Relaxed structures: HfTi3VN5

One point defect at a time was put into HfTi3VN5: V-on-Ti antisite (site 3 of 3); O interstitial. The perfect cell has 30 atoms. Its lattice was held, and the atoms relaxed.

HfTi3VN5 (Cm), relaxed in r2SCAN+D3(BJ):
{"group": "Cm", "cell": {"a": 9.965, "b": 3.022, "c": 7.402, "beta": 119.45}, "sites": [["Hf", "2a", 0.1959, 0, 0.796], ["N", "2a", 0.0957, 0.5, 0.9023], ["N", "2a", 0.1981, 0, 0.2956], ["N", "2a", 0.3052, 0.5, 0.6995], ["N", "2a", 0.4018, 0, 0.1065], ["N", "2a", 0.4982, 0.5, 0.494], ["Ti", "2a", 0.0062, 0, 0.0085], ["Ti", "2a", 0.1079, 0.5, 0.3966], ["Ti", "2a", 0.305, 0.5, 0.2168], ["V", "2a", 0.386, 0, 0.5843]]}

A neutral V-on-Ti antisite (site 3 of 3) in HfTi3VN5 (Cm), 30-atom cell, relaxed in r2SCAN:
30
Lattice="5.0037 -4.551 -0.0058 5.0037 4.551 -0.0058 -3.6466 0 6.4734" pbc="T T T"
N 3.696 -3.029 0.637
N 3.696 -0.005 0.637
N 3.674 3.034 0.607
Hf 2.282 -1.517 1.282
Hf 7.309 0.003 1.312
Hf 2.306 1.514 1.318
N 5.871 -1.517 1.941
N 5.847 1.488 1.949
N 0.844 0.029 1.955
V 4.579 -2.918 2.738
V 4.579 -0.116 2.738
V 4.697 3.034 2.666
N 3.14 -1.517 3.263
N -1.816 0.003 3.272
N 3.188 1.514 3.267
Ti 1.75 -2.979 3.9
Ti 1.75 -0.055 3.9
Ti 1.705 3.034 3.934
N 5.477 0.026 4.545
N 0.426 -1.517 4.567
N 0.473 1.491 4.551
V 4.154 -1.517 4.981
Ti -0.919 0.024 5.064
Ti 4.084 1.493 5.058
N 2.736 -3.021 5.767
N 2.736 -0.013 5.767
N 2.723 3.034 5.783
Ti 1.332 -1.517 6.398
Ti 6.313 -0.024 6.415
Ti 1.31 1.541 6.421

A neutral V-on-Ti antisite (site 3 of 3) in HfTi3VN5 (Cm), 30-atom cell, relaxed in PBEsol:
30
Lattice="4.9686 -4.5191 -0.004 4.9686 4.5191 -0.004 -3.6188 0 6.4266" pbc="T T T"
N 3.681 -3.009 0.637
N 3.681 -0.004 0.637
N 3.656 3.013 0.606
Hf 2.261 -1.506 1.284
Hf 7.248 0.003 1.3
Hf 2.279 1.504 1.304
N 5.808 -1.506 1.938
N 0.817 0.026 1.949
N 5.785 1.48 1.945
V 4.637 3.013 2.645
V 4.542 -2.924 2.7
V 4.542 -0.088 2.7
N 3.172 1.507 3.246
N 3.136 -1.506 3.253
N -1.797 0 3.25
Ti 1.751 -2.977 3.875
Ti 1.751 -0.036 3.875
Ti 1.72 3.013 3.903
N 0.433 -1.506 4.515
N 5.431 0.013 4.503
N 0.462 1.494 4.507
V 4.117 -1.506 4.974
Ti -0.905 0.018 5.047
Ti 4.063 1.488 5.043
N 2.722 -2.996 5.722
N 2.722 -0.017 5.722
N 2.711 3.013 5.737
Ti 1.328 -1.506 6.353
Ti 6.281 -0.023 6.369
Ti 1.313 1.53 6.373

A neutral V-on-Ti antisite (site 3 of 3) in HfTi3VN5 (Cm), 30-atom cell, relaxed in r2SCAN+D3(BJ):
30
Lattice="4.9825 -4.5336 -0.0061 4.9825 4.5336 -0.0061 -3.6315 0 6.4505" pbc="T T T"
N 3.683 -3.017 0.635
N 3.683 -0.005 0.635
N 3.66 3.022 0.604
Hf 2.271 -1.511 1.28
Hf 7.277 0.003 1.305
Hf 2.294 1.508 1.311
N 5.841 -1.511 1.935
N 0.836 0.029 1.948
N 5.818 1.482 1.942
V 4.556 -2.915 2.723
V 4.556 -0.107 2.723
V 4.668 3.022 2.655
N 3.128 -1.511 3.253
N -1.809 0.001 3.262
N 3.174 1.51 3.256
Ti 1.745 -2.972 3.885
Ti 1.745 -0.05 3.885
Ti 1.702 3.022 3.917
N 0.426 -1.511 4.548
N 5.453 0.024 4.527
N 0.47 1.487 4.533
V 4.135 -1.511 4.969
Ti 4.068 1.489 5.045
Ti -0.914 0.023 5.051
N 2.725 -3.009 5.746
N 2.725 -0.013 5.746
N 2.713 3.022 5.76
Ti 1.329 -1.511 6.378
Ti 6.29 -0.024 6.393
Ti 1.307 1.535 6.399

A neutral O interstitial in HfTi3VN5 (Cm), 30-atom cell, relaxed in r2SCAN:
31
Lattice="5.0037 -4.551 -0.0058 5.0037 4.551 -0.0058 -3.6466 0 6.4734" pbc="T T T"
O 1.82 0 0.123
N 3.697 -3.033 0.629
N 3.697 3.033 0.629
N 3.94 0 0.821
Hf 2.31 -1.516 1.314
Hf 7.307 0 1.334
Hf 2.31 1.516 1.314
N 5.905 -1.533 1.946
N 5.905 1.533 1.946
N 0.749 0 2.14
V 4.607 -2.974 2.681
V 4.674 0 2.708
V 4.607 2.974 2.681
N 3.175 -1.488 3.238
N 3.175 1.488 3.238
N -1.836 0 3.277
Ti 1.694 -2.962 3.914
Ti 1.742 0 3.922
Ti 1.694 2.962 3.914
N 0.417 -1.486 4.576
N 5.489 0 4.57
N 0.417 1.486 4.576
Ti -0.905 0 4.952
Ti 4.099 -1.497 5.051
Ti 4.099 1.497 5.051
N 2.641 -2.704 5.642
N 2.641 2.704 5.642
N 2.745 0 5.791
Ti 6.289 0 6.417
Ti 1.336 -1.501 6.453
Ti 1.336 1.501 6.453

A neutral O interstitial in HfTi3VN5 (Cm), 30-atom cell, relaxed in PBEsol:
31
Lattice="4.9686 -4.5191 -0.004 4.9686 4.5191 -0.004 -3.6188 0 6.4266" pbc="T T T"
O 1.802 0 0.124
N 3.675 -3.014 0.631
N 3.675 3.014 0.631
N 3.902 0 0.819
Hf 2.283 -1.513 1.309
Hf 7.241 0 1.321
Hf 2.283 1.513 1.309
N 5.84 -1.516 1.944
N 5.84 1.516 1.944
N 0.727 0 2.121
V 4.567 -2.951 2.651
V 4.627 0 2.691
V 4.567 2.951 2.651
N 3.162 -1.478 3.226
N 3.162 1.478 3.226
N -1.812 0 3.253
Ti 1.704 -2.956 3.888
Ti 1.756 0 3.891
Ti 1.704 2.956 3.888
N 0.423 -1.481 4.519
N 5.454 0 4.529
N 0.423 1.481 4.519
Ti -0.884 0 4.929
Ti 4.083 -1.482 5.037
Ti 4.083 1.482 5.037
N 2.633 -2.698 5.605
N 2.633 2.698 5.605
N 2.72 0 5.744
Ti 1.325 -1.489 6.401
Ti 6.245 0 6.376
Ti 1.325 1.489 6.401

A neutral O interstitial in HfTi3VN5 (Cm), 30-atom cell, relaxed in r2SCAN+D3(BJ):
31
Lattice="4.9825 -4.5336 -0.0061 4.9825 4.5336 -0.0061 -3.6315 0 6.4505" pbc="T T T"
O 1.813 0 0.122
N 3.682 -3.022 0.626
N 3.682 3.022 0.626
N 3.921 0 0.816
Hf 2.297 -1.513 1.309
Hf 7.274 0 1.326
Hf 2.297 1.513 1.309
N 5.873 -1.527 1.941
N 5.873 1.527 1.941
N 0.744 0 2.13
V 4.58 -2.965 2.671
V 4.649 0 2.699
V 4.58 2.965 2.671
N 3.163 -1.483 3.228
N 3.163 1.483 3.228
N -1.83 0 3.266
Ti 1.692 -2.956 3.899
Ti 1.742 0 3.906
Ti 1.692 2.956 3.899
N 0.418 -1.482 4.556
N 5.466 0 4.552
N 0.418 1.482 4.556
Ti -0.898 0 4.939
Ti 4.085 -1.491 5.038
Ti 4.085 1.491 5.038
N 2.633 -2.698 5.623
N 2.633 2.698 5.623
N 2.733 0 5.769
Ti 1.329 -1.495 6.429
Ti 6.264 0 6.394
Ti 1.329 1.495 6.429
